Relaxed structures: GeSi7

In GeSi7, one Si atom in 28 (next to 1 Ge and 3 Si) was replaced by Al or P. All runs used one cell of 32 atoms, in which the atoms and the lattice relaxed.

Al substituting for Si (next to 1 Ge and 3 Si) in GeSi7 (P-43m), 1 in 28, relaxed in PBEsol (GPAW):
{"group": "R3m", "cell": {"a": 15.512, "c": 9.487}, "sites": [["Al", "3a", 0, 0, 0.2544], ["Ge", "3a", 0, 0, 0.9963], ["Ge", "9b", 0.001, 0.5005, 0.0009], ["Si", "9b", 0.0001, 0.5, 0.2531], ["Si", "9b", 0.0834, 0.1668, 0.6651], ["Si", "9b", 0.0841, 0.1681, 0.9139], ["Si", "9b", 0.1662, 0.0831, 0.5828], ["Si", "9b", 0.1716, 0.0858, 0.3349], ["Si", "18c", 0.0834, 0.4142, 0.9162], ["Si", "18c", 0.0844, 0.417, 0.6666]]}

P substituting for Si (next to 1 Ge and 3 Si) in GeSi7 (P-43m), 1 in 28, relaxed in PBEsol (GPAW):
{"group": "R3m", "cell": {"a": 15.439, "c": 9.431}, "sites": [["Ge", "3a", 0, 0, 0.9984], ["Ge", "9b", 0.1671, 0.3342, 0.3323], ["P", "3a", 0, 0, 0.2536], ["Si", "9b", 0.0834, 0.1667, 0.6677], ["Si", "9b", 0.0851, 0.1703, 0.9177], ["Si", "9b", 0.1629, 0.0815, 0.5828], ["Si", "9b", 0.1654, 0.0827, 0.333], ["Si", "9b", 0.1667, 0.3334, 0.5864], ["Si", "18c", 0.0004, 0.2509, 0.9998], ["Si", "18c", 0.0847, 0.4168, 0.915]]}
